Relaxed structures: HfTiMo2N2

One point defect at a time was put into HfTiMo2N2: Mo-on-Hf antisite; B interstitial. The perfect cell has 24 atoms. Its lattice was held, and the atoms relaxed.

A neutral Mo-on-Hf antisite in HfTiMo2N2 (Pm), 24-atom cell, relaxed in r2SCAN (VASP):
24
Lattice="-4.736 0 5.2669 4.8329 0 5.3677 -4.7845 6.0069 -0.0504" pbc="T T T"
Mo -1.207 1.516 0.859
Mo 1.122 0 1.748
Hf -3.652 3.063 1.777
N -2.323 4.543 2.632
N -2.35 1.516 2.656
Mo -1.124 0 3.501
Mo -1.151 3.003 3.554
Ti -3.501 4.505 4.414
Ti -3.485 1.492 4.462
Ti 1.283 1.501 4.465
N 0.063 0 5.216
N -4.741 3.011 5.204
N 4.802 0 5.349
N 0.044 2.996 5.255
Mo -5.951 4.528 6.112
Mo -1.167 1.479 6.163
Mo -1.158 4.491 6.177
Hf 1.192 0 7.143
Hf -3.604 2.944 7.094
N -2.274 1.464 7.949
N -2.302 4.491 7.973
Mo -1.09 0 8.859
Mo -1.103 3.004 8.871
Ti -3.436 4.515 9.78

A neutral Mo-on-Hf antisite in HfTiMo2N2 (Pm), 24-atom cell, relaxed in PBEsol (GPAW):
24
Lattice="-4.7064 0 5.2032 4.8346 0 5.3315 -4.7705 5.9741 -0.0641" pbc="T T T"
Mo -1.184 1.502 0.852
Mo 1.149 0 1.747
Hf -3.633 3.036 1.746
N -2.315 1.508 2.634
N -2.299 4.523 2.604
Mo -1.118 0 3.466
Mo -1.15 2.994 3.514
Ti -3.468 1.482 4.407
Ti 1.279 1.493 4.421
Ti -3.491 4.481 4.357
N -4.728 2.993 5.135
N 0.056 0 5.168
N 0.043 2.981 5.2
N 4.81 0 5.32
Mo -5.914 4.501 6.028
Mo -1.143 1.473 6.093
Mo -1.12 4.472 6.119
Hf -3.569 2.938 7.013
Hf 1.212 0 7.073
N -2.234 1.451 7.871
N -2.251 4.467 7.901
Mo -1.07 0 8.777
Mo -1.086 2.98 8.781
Ti -3.404 4.492 9.674

A neutral B interstitial in HfTiMo2N2 (Pm), 24-atom cell, relaxed in r2SCAN (VASP):
25
Lattice="-4.736 0 5.2669 4.8329 0 5.3677 -4.7845 6.0069 -0.0504" pbc="T T T"
Mo -1.249 1.512 0.834
Hf 1.125 0 1.821
Hf -3.643 3.013 1.77
N -2.328 4.501 2.631
N -2.346 1.501 2.66
Mo -1.146 2.992 3.547
Mo -1.124 0 3.573
Ti -3.576 1.492 4.404
Ti -3.458 4.486 4.443
Ti 1.327 1.52 4.494
N 0.176 0 5.233
N -4.746 2.99 5.202
B -2.296 0 5.304
N 4.677 0 5.303
N 0.038 3.017 5.252
Mo -5.879 4.494 6.136
Mo -1.094 1.513 6.186
Mo -1.2 4.495 6.151
Hf 1.196 0 7.134
Hf -3.595 2.994 7.087
N -2.279 1.506 7.948
N -2.297 4.506 7.978
Mo -1.127 0 8.863
Mo -1.097 3.015 8.864
Ti -3.528 4.515 9.721

A neutral B interstitial in HfTiMo2N2 (Pm), 24-atom cell, relaxed in PBEsol (GPAW):
25
Lattice="-4.7064 0 5.2032 4.8346 0 5.3315 -4.7705 5.9741 -0.0641" pbc="T T T"
Mo -1.233 1.506 0.821
Hf -3.624 2.999 1.741
Hf 1.125 0 1.819
N -2.31 1.494 2.633
N -2.292 4.477 2.613
Mo -1.121 0 3.524
Mo -1.141 2.978 3.509
Ti -3.554 1.485 4.348
Ti -3.444 4.46 4.39
Ti 1.327 1.515 4.454
N -4.731 2.976 5.135
B -2.281 0 5.245
N 0.165 0 5.18
N 0.039 2.998 5.2
N 4.684 0 5.266
Mo -1.073 1.503 6.122
Mo -5.844 4.471 6.058
Mo -1.169 4.469 6.088
Hf -3.56 2.975 7.008
Hf 1.217 0 7.071
N -2.227 1.497 7.88
N -2.246 4.48 7.9
Mo -1.1 0 8.776
Mo -1.077 2.996 8.777
Ti -3.49 4.489 9.616
